Relaxed structures: MgSc2O

In MgSc2O, every Mg atom was replaced by Zn or Cd. Each began in the structure of MgSc2O, and the atoms and the lattice relaxed within its symmetry.

MgSc2O (R3m), relaxed in PBEsol (our DFT code):
{"group": "R3m", "cell": {"a": 3.204, "c": 22.932}, "sites": [["Mg", "3a", 0, 0, 0.5528], ["O", "3a", 0, 0, 0.3848], ["Sc", "3a", 0, 0, 0.0006], ["Sc", "3a", 0, 0, 0.7705]]}

MgSc2O (R3m), relaxed in LDA (SIESTA):
{"group": "R3m", "cell": {"a": 3.167, "c": 22.715}, "sites": [["Mg", "3a", 0, 0, 0.5527], ["O", "3a", 0, 0, 0.3849], ["Sc", "3a", 0, 0, 0.0005], ["Sc", "3a", 0, 0, 0.7707]]}

ZnSc2O (R3m), relaxed in LDA (SIESTA):
{"group": "R3m", "cell": {"a": 3.102, "c": 20.646}, "sites": [["O", "3a", 0, 0, 0.384], ["Sc", "3a", 0, 0, 0.7788], ["Sc", "3a", 0, 0, 0.9931], ["Zn", "3a", 0, 0, 0.5529]]}

CdSc2O (R3m), relaxed in r2SCAN (our DFT code):
{"group": "R3m", "cell": {"a": 3.223, "c": 22.246}, "sites": [["Cd", "3a", 0, 0, 0.5529], ["O", "3a", 0, 0, 0.3837], ["Sc", "3a", 0, 0, 0.7742], ["Sc", "3a", 0, 0, 0.998]]}

CdSc2O (R3m), relaxed in LDA (SIESTA):
{"group": "R3m", "cell": {"a": 3.155, "c": 21.741}, "sites": [["Cd", "3a", 0, 0, 0.4471], ["O", "3a", 0, 0, 0.6158], ["Sc", "3a", 0, 0, 0.0022], ["Sc", "3a", 0, 0, 0.2261]]}

CdSc2O (R3m), held on the lattice of MgSc2O, relaxed in PBEsol (our DFT code):
{"group": "R3m", "cell": {"a": 3.204, "c": 22.932}, "sites": [["Cd", "3a", 0, 0, 0.447], ["O", "3a", 0, 0, 0.6159], ["Sc", "3a", 0, 0, 0.0008], ["Sc", "3a", 0, 0, 0.2275]]}

CdSc2O (R3m), held on the lattice of MgSc2O, relaxed in r2SCAN (our DFT code):
{"group": "R3m", "cell": {"a": 3.225, "c": 23.169}, "sites": [["Cd", "3a", 0, 0, 0.447], ["O", "3a", 0, 0, 0.6162], ["Sc", "3a", 0, 0, 0.001], ["Sc", "3a", 0, 0, 0.2269]]}

CdSc2O (R3m), held on the lattice of MgSc2O, relaxed in LDA (SIESTA):
{"group": "R3m", "cell": {"a": 3.167, "c": 22.716}, "sites": [["Cd", "3a", 0, 0, 0.553], ["O", "3a", 0, 0, 0.3842], ["Sc", "3a", 0, 0, 0.7727], ["Sc", "3a", 0, 0, 0.9989]]}
